Relaxed structures from a DFT study of interstitial Ar in MgO (Fm-3m)

They can include metastable forms and reference structures, such as a clean host or a free molecule. Learned potentials proposed many of the starting structures, and made any amorphous part.

A periodic cell (ArMg39O39), relaxed in r2SCAN:
79
Lattice="-6.306 4.204 6.306 -6.306 -6.306 4.204 6.306 4.204 6.306" pbc="T T T"
O -2.122 -2.138 2.135
Mg -2.091 -0.181 2.104
O 0.22 -0.242 2.268
Mg -4.175 -4.208 4.166
O -4.175 -2.057 4.215
Mg -2.115 -2.105 4.238
Mg -4.229 0.014 4.224
O -2.115 0.032 4.228
Mg 0.017 -0.036 4.211
O -0.045 2.095 4.223
Mg 2.095 2.092 4.229
Mg -6.42 -6.204 4.338
O -4.311 2.082 4.308
Mg -2.06 2.041 4.57
O 4.034 3.993 6.088
Mg -6.133 -4.24 6.296
O -4.177 -4.206 6.318
O -6.352 -2.107 6.309
Mg -4.226 -2.093 6.301
O -2.14 -2.099 6.311
Mg -6.281 0.038 6.316
O -4.223 -0.002 6.323
O -0.047 0.015 6.306
O 2.041 2.076 6.321
O -4.204 4.197 6.338
O -0.025 4.203 6.33
Mg 2.081 4.169 6.29
Mg -2.135 -0.038 6.36
O -6.341 2.095 6.354
Mg -4.277 2.125 6.378
O -2.118 2.096 6.433
Mg 0.011 2.106 6.363
Mg -2.132 4.231 6.359
Mg -2.134 -2.162 8.369
Mg -6.339 -2.109 8.418
O -4.279 -2.116 8.371
Mg -8.426 0.024 8.441
O -6.324 -0.014 8.419
Mg -4.227 -0.036 8.416
O -2.119 -0.033 8.386
Mg 0.03 -0.013 8.377
Mg -6.28 2.046 8.449
Mg -2.109 2.073 8.445
O -0.012 2.126 8.402
Mg 2.077 2.086 8.425
Mg -4.17 4.139 8.442
O -2.122 4.176 8.429
Mg -0.063 4.159 8.43
O 2.078 4.23 8.426
O -8.405 -2.038 8.501
O -4.164 2.012 8.456
Mg -2.094 -0.07 10.347
O 0.214 0.121 10.297
O -8.434 0.007 10.531
Mg -6.378 -0.017 10.49
Mg -4.231 2.088 10.537
O -2.111 2.081 10.549
Mg 0.023 2.075 10.498
Mg -2.114 4.234 10.482
O -0.028 4.191 10.526
O -2.133 6.259 10.47
O -4.237 -0.025 10.552
O -6.34 2.042 10.57
O -4.174 4.198 10.564
Mg -0.067 6.33 10.59
O -1.289 -0.828 11.82
Mg -4.588 -0.066 12.565
Mg -8.454 -0.007 12.622
O -6.449 -0.026 12.627
Mg -6.368 2.126 12.634
O -4.309 2.164 12.608
Mg -2.054 2.437 12.55
Mg -4.252 4.226 12.618
O -2.096 4.299 12.613
Mg -2.135 6.286 12.592
Ar -2.548 0.405 13.04
O -6.337 2.095 14.709
O -4.164 4.202 14.662
Mg -4.248 2.101 14.751

A periodic cell (ArMg39O39, charge +2), relaxed in r2SCAN:
79
Lattice="-6.306 4.204 6.306 -6.306 -6.306 4.204 6.306 4.204 6.306" pbc="T T T"
O -2.13 -2.197 2.146
Mg -2.137 -0.294 2.137
O -0.051 -0.077 2.215
Mg -4.087 -4.213 4.203
O -4.171 -2.053 4.23
Mg -4.224 0.008 4.228
O -2.132 0.036 4.224
O -4.238 2.103 4.237
Mg -2.123 -2.128 4.261
Mg -0.036 -0.036 4.252
O -0.062 2.094 4.25
Mg 2.11 2.097 4.283
Mg -2.147 2.101 4.539
O -4.174 -4.219 6.331
O -6.361 -2.152 6.328
Mg -4.214 -2.089 6.316
O -2.139 -2.11 6.335
Mg -6.321 0.019 6.332
O -4.246 0 6.326
Mg -2.154 -0.037 6.345
O -0.04 -0.012 6.303
O 2.052 2.086 6.341
O -0.045 4.202 6.333
Mg 2.039 4.17 6.347
O -6.344 2.08 6.356
Mg -4.264 2.093 6.378
O -2.148 2.096 6.426
Mg -0.012 2.111 6.357
Mg -6.357 4.089 6.363
O 4.088 4.132 6.363
O -4.251 4.201 6.352
Mg -2.133 4.208 6.381
Mg -6.07 -4.231 6.491
Mg -0.008 -0.011 8.29
O -8.439 -2.147 8.416
Mg -6.34 -2.106 8.447
O -4.248 -2.115 8.429
Mg -2.146 -2.147 8.423
Mg -8.43 -0.012 8.434
O -6.343 -0.031 8.423
Mg -4.282 -0.026 8.39
O -2.132 -0.03 8.382
Mg -2.124 2.102 8.445
O -0.029 2.145 8.394
Mg 2.048 2.063 8.446
Mg -0.069 4.182 8.429
O 2.079 4.235 8.445
Mg -6.321 2.047 8.472
O -4.236 2.063 8.463
Mg -4.225 4.152 8.451
O -2.148 4.185 8.456
O 0.344 0.347 10.166
Mg -2.297 -0.04 10.28
O -8.415 -0.029 10.536
Mg -6.371 -0.021 10.514
Mg -4.257 2.094 10.548
Mg -0.013 2.218 10.529
O -4.233 4.195 10.547
Mg -2.145 4.228 10.512
O -0.039 4.223 10.54
O -4.262 -0.021 10.572
O -2.135 2.044 10.565
O -6.347 2.065 10.563
O -2.142 6.3 10.551
Mg -0.071 6.299 10.576
O -0.54 -0.372 11.048
Mg -6.379 2.102 12.639
O -4.223 2.056 12.637
Mg -2.127 2.347 12.623
Mg -4.245 4.212 12.624
O -2.123 4.25 12.615
Mg -2.159 6.272 12.636
Mg -8.449 -0.014 12.66
O -6.437 -0.011 12.655
Mg -4.548 -0.009 12.656
Ar -2.241 -0.014 12.747
Mg -4.247 2.1 14.75
O -4.182 4.178 14.676
O -6.353 2.101 14.761

A periodic cell (ArMg39O39, charge +4), relaxed in r2SCAN:
79
Lattice="-6.306 4.204 6.306 -6.306 -6.306 4.204 6.306 4.204 6.306" pbc="T T T"
O -2.131 -2.194 2.147
Mg -2.149 -0.289 2.148
O -0.058 -0.032 2.18
Mg -4.037 -4.231 4.236
O -4.2 -2.083 4.227
Mg -4.24 0.016 4.236
O -2.14 0.021 4.217
O -4.242 2.104 4.238
Mg -2.115 -2.13 4.263
Mg -0.035 -0.026 4.254
O -0.067 2.092 4.261
Mg 2.12 2.096 4.288
Mg -2.158 2.103 4.541
O -4.167 -4.217 6.327
O -6.36 -2.156 6.326
Mg -4.213 -2.09 6.328
O -2.139 -2.107 6.33
Mg -6.319 0.015 6.329
O -4.248 -0.005 6.323
Mg -2.166 -0.034 6.338
O -0.037 -0.008 6.287
Mg -0.019 2.105 6.346
O -0.042 4.187 6.346
Mg 2.03 4.175 6.347
O -6.347 2.087 6.36
Mg -4.265 2.091 6.379
O -2.148 2.094 6.43
O 2.064 2.095 6.351
Mg -6.348 4.098 6.357
O -4.248 4.203 6.355
Mg -2.122 4.199 6.382
O 4.124 4.173 6.373
Mg -6.059 -4.22 6.529
Mg -0.044 -0.028 8.242
O -8.442 -2.143 8.418
Mg -6.344 -2.109 8.45
O -4.248 -2.119 8.438
Mg -2.147 -2.144 8.414
Mg -8.415 -0.016 8.44
O -6.341 -0.038 8.423
Mg -4.289 -0.027 8.383
O -2.134 -0.033 8.38
Mg -2.143 2.101 8.441
O -0.031 2.113 8.416
Mg 2.054 2.061 8.441
Mg -0.072 4.186 8.44
O 2.076 4.223 8.446
Mg -6.32 2.042 8.459
O -4.245 2.066 8.464
Mg -4.212 4.155 8.454
O -2.142 4.184 8.454
O 0.394 0.224 10.114
Mg -2.339 -0.027 10.271
O -8.394 -0.027 10.535
Mg -6.365 -0.022 10.518
O -6.348 2.084 10.546
Mg -4.264 2.1 10.546
Mg -0.025 2.197 10.534
O -4.236 4.198 10.541
Mg -2.144 4.226 10.51
O -0.041 4.211 10.54
O -4.28 -0.022 10.578
O -2.137 2.043 10.564
O -2.14 6.303 10.56
Mg -0.072 6.298 10.579
O -0.543 -0.226 11.049
Mg -6.376 2.1 12.632
O -4.228 2.063 12.64
Mg -2.134 2.344 12.628
Mg -4.243 4.208 12.611
O -2.129 4.249 12.622
Mg -2.143 6.268 12.636
Mg -8.44 -0.013 12.669
O -6.437 -0.004 12.658
Mg -4.548 -0.006 12.665
Ar -2.231 -0.016 12.741
O -4.193 4.174 14.686
O -6.354 2.103 14.762
Mg -4.246 2.093 14.754

A periodic cell (ArMg39O39, charge +1, atomic moments summing to 0.9 μB), relaxed in r2SCAN:
79
Lattice="-6.306 4.204 6.306 -6.306 -6.306 4.204 6.306 4.204 6.306" pbc="T T T"
Mg -2.009 -0.186 2.01
O -2.12 -2.149 2.133
O 0.075 -0.173 2.264
Mg -6.326 -6.278 4.233
Mg -4.11 -4.204 4.197
O -4.168 -2.052 4.228
Mg -2.117 -2.091 4.233
Mg -4.216 0.01 4.209
Mg -0.017 -0.037 4.247
O -2.116 0.05 4.214
O -0.057 2.098 4.247
O -4.272 2.101 4.269
Mg 2.112 2.092 4.273
Mg -2.117 2.088 4.581
O 4.033 4.046 6.235
O -4.16 -4.213 6.34
O -6.352 -2.124 6.33
Mg -4.211 -2.083 6.307
O -2.139 -2.102 6.327
Mg -6.304 0.022 6.313
O -4.236 0.003 6.32
Mg -2.148 -0.035 6.343
O -0.043 -0.006 6.305
O 2.041 2.072 6.336
O -4.217 4.193 6.347
O -0.044 4.202 6.33
Mg 2.042 4.165 6.328
O -6.341 2.103 6.352
Mg -4.275 2.105 6.376
Mg -0.002 2.104 6.364
Mg -2.134 4.221 6.373
Mg -6.07 -4.197 6.456
O -2.135 2.097 6.45
Mg 0.001 -0.009 8.32
Mg -2.148 -2.155 8.415
O -8.431 -2.125 8.436
Mg -6.342 -2.103 8.437
O -4.266 -2.116 8.403
Mg -8.426 0.006 8.432
O -6.34 -0.022 8.419
Mg -4.269 -0.031 8.392
O -2.14 -0.031 8.367
O -0.027 2.135 8.398
Mg 2.071 2.084 8.444
O -2.143 4.183 8.444
Mg -0.068 4.166 8.437
O 2.083 4.245 8.427
Mg -6.303 2.047 8.457
O -4.209 2.039 8.461
Mg -2.123 2.098 8.452
Mg -4.215 4.145 8.454
O 0.331 0.207 10.186
Mg -2.263 -0.02 10.281
O -8.418 -0.01 10.526
Mg -6.378 -0.017 10.506
Mg -4.253 2.096 10.546
Mg 0 2.108 10.519
Mg -2.128 4.217 10.501
O -0.032 4.195 10.532
O -2.136 6.276 10.52
O -4.262 -0.019 10.564
O -6.341 2.051 10.576
O -2.138 2.064 10.559
O -4.21 4.193 10.562
Mg -0.068 6.305 10.588
O -0.919 -0.571 11.435
Mg -8.454 -0.008 12.645
O -6.463 -0.02 12.647
Mg -4.593 -0.022 12.626
Mg -6.38 2.11 12.641
O -4.244 2.077 12.635
Mg -2.099 2.364 12.601
Mg -4.245 4.21 12.625
O -2.107 4.264 12.614
Mg -2.145 6.274 12.617
Ar -2.417 0.122 12.914
O -6.346 2.091 14.728
Mg -4.242 2.101 14.747
O -4.159 4.184 14.662

A periodic cell (ArMg39O39, charge +3, atomic moments summing to 0.9 μB), relaxed in r2SCAN:
79
Lattice="-6.306 4.204 6.306 -6.306 -6.306 4.204 6.306 4.204 6.306" pbc="T T T"
O -2.135 -2.2 2.148
Mg -2.147 -0.299 2.146
O -0.056 -0.028 2.174
Mg -4.032 -4.231 4.235
O -4.208 -2.087 4.233
Mg -4.236 0.015 4.23
O -2.142 0.025 4.213
Mg -0.036 -0.032 4.249
O -4.234 2.104 4.233
Mg -2.117 -2.13 4.263
O -0.063 2.091 4.266
Mg 2.12 2.098 4.293
Mg -2.151 2.1 4.546
O -4.168 -4.217 6.327
O -6.363 -2.166 6.32
Mg -4.214 -2.09 6.329
O -2.14 -2.108 6.332
Mg -6.323 0.016 6.332
O -4.251 -0.007 6.321
Mg -2.166 -0.035 6.328
O -0.043 -0.01 6.287
O -0.044 4.188 6.346
Mg 2.032 4.174 6.348
O -6.346 2.077 6.356
Mg -4.263 2.09 6.375
O -2.147 2.093 6.433
Mg -0.013 2.107 6.355
O 2.063 2.091 6.351
Mg -6.346 4.07 6.354
O -4.254 4.207 6.358
Mg -2.122 4.201 6.378
O 4.13 4.182 6.371
Mg -6.055 -4.225 6.536
Mg -0.04 -0.024 8.238
O -8.442 -2.149 8.416
O -4.246 -2.116 8.435
Mg -2.147 -2.144 8.415
Mg -8.423 -0.021 8.44
O -6.348 -0.036 8.421
Mg -4.296 -0.026 8.382
O -2.132 -0.029 8.372
Mg -2.141 2.103 8.447
O -0.035 2.112 8.427
Mg 2.051 2.062 8.442
Mg -0.065 4.187 8.437
O 2.083 4.224 8.448
Mg -6.344 -2.109 8.454
Mg -6.322 2.044 8.465
O -4.242 2.068 8.459
Mg -4.212 4.155 8.456
O -2.14 4.183 8.456
O 0.385 0.24 10.131
Mg -2.346 -0.026 10.26
O -8.395 -0.028 10.538
Mg -6.365 -0.022 10.516
O -6.35 2.08 10.548
Mg -4.266 2.1 10.55
Mg -0.027 2.228 10.537
O -4.234 4.199 10.544
Mg -2.148 4.229 10.513
O -0.043 4.221 10.544
O -4.276 -0.021 10.573
O -2.131 2.034 10.568
O -2.136 6.304 10.56
Mg -0.067 6.301 10.575
O -0.527 -0.238 11.026
Mg -6.376 2.099 12.629
O -4.224 2.059 12.642
Mg -2.136 2.352 12.632
Mg -4.248 4.208 12.616
O -2.132 4.254 12.623
Mg -2.15 6.274 12.639
Mg -8.439 -0.013 12.669
O -6.437 -0.006 12.66
Mg -4.55 -0.009 12.658
Ar -2.216 -0.018 12.724
O -4.204 4.176 14.697
O -6.356 2.111 14.767
Mg -4.246 2.094 14.752

A periodic cell (ArMg39O39), relaxed in r2SCAN:
79
Lattice="-6.306 4.204 6.306 -6.306 -6.306 4.204 6.306 4.204 6.306" pbc="T T T"
O -2.054 -2.089 2.09
Mg -2.06 0.039 2.061
O 0.01 -0.005 2.095
O -2.157 -0.002 4.123
Mg -0.022 -0.038 4.146
Mg -2.132 2.08 4.15
Mg 2.141 2.124 4.133
Mg -4.174 -4.22 4.246
O -4.187 -2.081 4.223
Mg -2.043 -2.11 4.238
Mg -4.217 0.047 4.219
O -4.203 2.112 4.19
O 0.001 2.097 4.151
O 2.371 2.355 6.027
O -0.243 -0.238 6.055
Mg -0.21 2.296 6.084
Mg -6.292 -4.205 6.294
O -4.215 -4.204 6.292
O -2.146 -2.15 6.301
O -6.297 -2.098 6.28
Mg -4.203 -2.097 6.28
Mg -6.293 0.015 6.289
O -4.205 0.018 6.286
Mg -2.148 -0.035 6.264
O -6.293 2.108 6.302
Mg -4.204 2.103 6.305
O -2.139 2.105 6.276
Mg -6.276 4.182 6.333
O -4.212 4.153 6.353
Ar 1.079 1.064 7.337
Mg -6.275 -2.074 8.345
O -4.21 -2.045 8.328
O -8.336 -2.165 8.396
Mg -2.138 -2.145 8.387
Mg -8.347 -0.028 8.431
O -6.288 -0.004 8.375
Mg -4.199 0.001 8.377
O -2.131 -0.002 8.405
Mg -6.294 2.087 8.391
O -4.206 2.085 8.396
Mg -2.15 2.135 8.42
Mg -4.204 4.2 8.404
Mg -0.021 4.248 8.405
O 2.115 4.244 8.388
O -2.147 4.25 8.383
Mg -0.192 -0.187 8.594
O -0.245 2.336 8.633
Mg 2.324 2.311 8.605
O -6.281 2.043 10.445
Mg -2.044 4.215 10.447
O -2.033 6.298 10.438
Mg -8.449 -2.056 10.502
O -6.307 -2.077 10.473
Mg -4.166 -2.056 10.452
O -2.028 -2.033 10.492
O -8.35 0.01 10.547
Mg -6.297 -0.013 10.49
O -4.205 -0.006 10.491
Mg -2.132 0.025 10.529
O -0.003 0.009 10.538
Mg -4.216 2.058 10.463
Mg -0.022 2.141 10.538
O -4.188 4.189 10.462
O 0.025 4.263 10.541
Mg 0.016 6.317 10.492
O -2.158 2.108 10.561
Mg -3.984 3.998 12.387
Mg -8.397 -0.001 12.596
O -6.277 0 12.593
Mg -4.205 0.002 12.595
O -2.097 0.001 12.596
Mg -6.326 2.057 12.581
O -4.192 2.065 12.601
Mg -2.061 2.065 12.621
O -2.054 4.192 12.595
Mg -2.042 6.337 12.557
O -6.302 2.076 14.716
Mg -4.166 2.062 14.74
O -3.948 3.966 14.957

A periodic cell (ArMg80O80), relaxed in r2SCAN:
161
Lattice="-4.204 8.408 8.408 -8.408 8.408 -4.204 -4.204 -8.408 8.408" pbc="T T T"
O -4.215 4.195 -2.092
Mg -8.421 6.316 -2.094
O -6.318 6.304 -2.088
O -8.415 8.393 -2.106
O -4.207 2.104 0.003
Mg -2.098 2.098 -0.005
O -10.51 4.223 0.009
Mg -8.411 4.246 0.006
O -6.297 4.225 0
Mg -4.2 4.204 -0.004
O -8.411 6.312 -0.003
Mg -6.312 6.315 -0.005
Mg -8.41 8.398 -0.002
Mg -6.317 0.012 2.118
O -4.225 -0.013 2.103
Mg -2.114 -0.007 2.103
O -10.505 2.115 2.096
O -6.306 2.114 2.099
Mg -4.212 2.091 2.101
O -2.148 2.055 2.105
Mg -10.507 4.211 2.105
O -8.406 4.218 2.105
Mg -6.317 4.209 2.108
O -4.206 4.206 2.103
O -10.504 6.316 2.085
Mg -8.398 6.311 2.09
O -6.309 6.303 2.078
Mg -10.507 8.42 2.091
O -8.409 8.409 2.094
Mg -6.311 8.4 2.107
O -10.508 10.529 2.088
Mg -8.401 10.489 2.116
Mg -10.521 12.62 2.11
Mg -8.414 2.149 2.156
Mg -10.454 6.312 4.145
O -8.351 6.314 4.141
O -4.205 -2.094 4.212
Mg -2.105 -2.094 4.21
O -10.509 -0.005 4.218
O -6.306 -0.002 4.221
Mg -4.209 0.004 4.208
O -2.112 -0.004 4.205
Mg -10.522 2.123 4.228
O -8.412 2.127 4.235
Mg -6.321 2.101 4.215
O -4.213 2.096 4.203
Mg -2.118 2.082 4.194
O -10.508 4.207 4.182
Mg -8.428 4.218 4.234
O -6.317 4.192 4.205
Mg -4.262 4.154 4.2
Mg -6.332 6.306 4.19
O -4.327 6.294 4.193
Mg -12.596 8.419 4.186
Mg -8.406 8.409 4.2
O -6.313 8.415 4.205
O -10.511 8.455 4.158
O -12.604 10.518 4.198
Mg -10.506 10.515 4.195
O -8.412 10.515 4.207
O -10.511 12.613 4.216
Mg -6.264 -2.097 4.266
Mg -8.414 0.052 4.258
O -12.746 3.977 6.075
Mg -12.572 6.264 6.115
O -10.284 6.442 6.077
Mg -6.311 -4.207 6.304
O -4.208 -4.205 6.289
Mg -8.409 -2.099 6.343
O -6.298 -2.099 6.319
Mg -4.192 -2.098 6.304
Mg -10.509 0.001 6.314
O -8.401 0.002 6.326
Mg -6.302 0.007 6.318
O -4.201 0.009 6.3
Mg -12.618 2.044 6.255
O -10.51 2.077 6.313
Mg -8.423 2.125 6.329
O -6.296 2.099 6.311
Mg -4.205 2.102 6.304
O -8.383 4.207 6.32
Mg -6.312 4.199 6.31
O -4.214 4.2 6.3
Mg -8.355 6.312 6.261
O -6.305 6.306 6.312
Mg -4.25 6.306 6.345
O -12.606 8.422 6.326
Mg -10.471 8.4 6.269
O -8.369 8.448 6.31
Mg -6.307 8.417 6.306
O -10.516 10.515 6.311
Mg -8.401 10.506 6.311
Mg -12.608 10.571 6.259
O -12.608 12.634 6.3
Mg -10.511 12.619 6.312
Mg -10.605 4.301 6.415
O -11.794 5.485 7.6
O -4.208 -6.373 8.341
Mg -4.201 -4.26 8.348
Mg -12.534 8.776 8.333
O -6.343 -4.203 8.363
O -8.403 -2.1 8.405
Mg -6.304 -2.113 8.394
O -4.201 -2.096 8.353
O -10.502 -0.015 8.412
Mg -8.387 -0.004 8.413
O -6.278 -0.019 8.42
O -12.621 2.043 8.417
Mg -10.454 2.042 8.417
O -8.332 2.038 8.422
Mg -6.288 2.086 8.409
Mg -12.581 4.007 8.382
Mg -8.346 4.153 8.424
O -6.287 4.197 8.418
Mg -4.209 4.211 8.402
Mg -10.316 6.275 8.382
O -8.353 6.315 8.424
Mg -6.306 6.306 8.419
O -4.227 6.304 8.43
O -10.531 8.419 8.411
Mg -8.391 8.422 8.404
O -6.307 8.404 8.41
Mg -4.208 8.4 8.396
O -12.602 10.641 8.403
Mg -10.465 10.569 8.411
O -10.274 3.97 8.55
Ar -13.033 6.732 8.835
Mg -6.296 -4.246 10.47
Mg -8.459 -2.105 10.459
O -6.31 -2.106 10.53
O -8.41 -0.016 10.513
Mg -6.308 0.009 10.518
Mg -8.403 2.1 10.509
O -6.285 2.112 10.516
O -12.613 4.225 10.522
Mg -10.472 4.165 10.505
Mg -6.299 4.212 10.523
O -10.534 6.305 10.526
Mg -8.395 6.298 10.531
O -6.308 6.31 10.523
Mg -14.722 8.422 10.521
O -10.512 2.057 10.552
O -8.362 4.207 10.558
O -14.796 6.289 10.591
O -12.597 8.488 10.597
Mg -12.538 6.235 10.879
Mg -6.667 -2.18 12.533
O -6.317 -4.186 12.611
Mg -8.448 0.042 12.608
O -6.381 0.078 12.595
Mg -10.516 2.103 12.617
O -8.428 2.124 12.612
Mg -6.348 2.147 12.616
O -10.522 4.216 12.614
Mg -8.409 4.21 12.62
Mg -12.616 4.16 12.668
Mg -14.761 6.313 12.657
O -12.613 6.301 12.743
O -8.42 -0.014 14.699
O -10.509 2.109 14.706
Mg -8.407 2.091 14.703

A periodic cell (ArMg80O80, charge +2), relaxed in r2SCAN:
161
Lattice="-4.204 8.408 8.408 -8.408 8.408 -4.204 -4.204 -8.408 8.408" pbc="T T T"
O -4.201 4.2 -2.087
Mg -8.41 6.303 -2.098
O -6.312 6.303 -2.091
O -8.408 8.389 -2.11
O -4.206 2.106 0.005
Mg -2.099 2.1 -0.003
Mg -8.409 4.229 -0.003
O -6.301 4.213 0.004
Mg -4.205 4.202 0.003
Mg -10.503 6.303 -0.005
O -8.407 6.302 -0.007
Mg -6.308 6.303 -0.004
Mg -8.41 8.375 -0.003
Mg -6.309 0.011 2.114
O -4.22 -0.021 2.089
Mg -2.103 -0.01 2.097
O -10.502 2.095 2.093
Mg -8.412 2.139 2.13
O -6.321 2.094 2.095
Mg -4.215 2.09 2.099
O -2.123 2.079 2.105
Mg -10.51 4.198 2.084
O -8.417 4.209 2.103
Mg -6.318 4.206 2.103
O -4.211 4.2 2.112
O -10.506 6.304 2.056
Mg -8.386 6.308 2.077
O -6.303 6.301 2.08
Mg -10.509 8.425 2.071
O -8.408 8.398 2.093
Mg -6.312 8.398 2.103
O -10.509 10.528 2.074
Mg -8.412 10.465 2.128
Mg -10.519 12.608 2.101
Mg -10.472 6.322 4.039
O -8.358 6.314 4.146
O -10.51 8.472 4.136
Mg -6.283 -2.104 4.246
O -4.21 -2.106 4.198
O -10.501 -0.01 4.201
O -6.322 -0.005 4.2
Mg -4.213 -0.003 4.2
O -2.117 -0.016 4.191
O -12.605 2.089 4.196
Mg -10.512 2.09 4.2
O -8.419 2.102 4.211
Mg -6.318 2.101 4.208
O -4.218 2.094 4.196
Mg -2.139 2.057 4.197
O -10.524 4.218 4.223
Mg -8.416 4.216 4.209
O -6.323 4.192 4.207
Mg -4.254 4.167 4.205
Mg -6.319 6.309 4.176
O -4.301 6.303 4.199
Mg -8.402 8.417 4.195
O -6.306 8.419 4.201
Mg -10.508 10.532 4.175
O -8.408 10.524 4.201
O -10.505 12.622 4.201
O -12.609 14.712 4.204
Mg -12.609 16.811 4.201
Mg -8.412 0.027 4.251
O -10.139 6.666 5.929
Mg -12.766 6.282 6.026
Mg -6.3 -4.209 6.307
O -4.197 -4.208 6.297
Mg -8.417 -2.104 6.331
O -6.305 -2.105 6.305
Mg -4.205 -2.102 6.274
Mg -10.511 -0.012 6.315
O -8.404 0.003 6.321
Mg -6.304 0.002 6.306
O -4.21 0.006 6.287
Mg -12.637 2.04 6.279
O -10.519 2.072 6.317
Mg -8.402 2.094 6.314
O -6.31 2.099 6.308
Mg -4.209 2.104 6.298
O -12.692 4.134 6.331
Mg -10.53 4.082 6.325
O -8.432 4.219 6.321
Mg -6.301 4.189 6.307
O -4.204 4.207 6.298
Mg -8.252 6.322 6.273
O -6.276 6.304 6.306
Mg -4.236 6.304 6.336
O -12.604 8.37 6.324
Mg -6.286 8.433 6.301
Mg -10.486 8.544 6.278
O -8.349 8.47 6.306
O -10.517 10.54 6.31
Mg -8.381 10.528 6.305
Mg -12.62 10.562 6.271
O -12.612 12.623 6.297
Mg -10.511 12.622 6.312
O -11.013 5.938 6.807
O -4.193 -2.107 8.331
O -6.305 -4.197 8.412
Mg -4.206 -4.245 8.379
O -8.404 -2.105 8.408
Mg -6.349 -2.106 8.351
O -10.5 -0.018 8.412
Mg -8.405 -0.004 8.412
O -6.291 -0.014 8.415
Mg -4.186 0.029 8.365
O -12.623 2.002 8.412
Mg -10.485 2.041 8.435
O -8.398 2.088 8.415
Mg -6.301 2.096 8.405
O -4.203 2.109 8.403
Mg -12.615 3.905 8.407
O -14.705 4.228 8.41
Mg -8.382 4.162 8.414
O -6.301 4.196 8.405
Mg -4.205 4.205 8.404
O -8.335 6.301 8.4
Mg -6.277 6.303 8.422
O -14.687 8.376 8.403
O -10.535 8.369 8.397
Mg -8.37 8.436 8.392
O -6.291 8.409 8.406
Mg -12.598 8.679 8.39
O -12.609 10.586 8.401
Mg -10.482 10.56 8.416
O -10.537 4.134 8.488
Ar -12.711 6.302 8.505
Mg -10.234 6.284 8.562
Mg -6.337 -4.244 10.51
Mg -8.453 -2.106 10.475
O -6.321 -2.109 10.542
O -8.402 -0.007 10.517
Mg -6.318 0.013 10.505
O -10.516 2.082 10.526
Mg -8.409 2.098 10.513
O -6.298 2.096 10.515
O -12.623 4.23 10.495
Mg -10.514 4.165 10.538
O -8.409 4.209 10.509
Mg -6.301 4.205 10.507
O -14.704 6.305 10.497
O -10.549 6.299 10.524
O -6.298 6.303 10.513
Mg -14.717 8.409 10.511
O -12.613 8.377 10.483
Mg -8.352 6.3 10.557
Mg -12.625 6.302 10.824
Mg -6.62 -2.109 12.615
Mg -8.449 0.03 12.608
Mg -10.511 2.101 12.618
O -8.404 2.102 12.607
Mg -6.331 2.137 12.609
O -10.517 4.209 12.614
Mg -8.409 4.199 12.612
O -6.312 4.209 12.603
Mg -12.615 4.174 12.656
Mg -14.75 6.305 12.657
O -12.618 6.305 12.713
O -8.397 -0.005 14.702
O -10.49 2.118 14.716
Mg -8.405 2.102 14.709
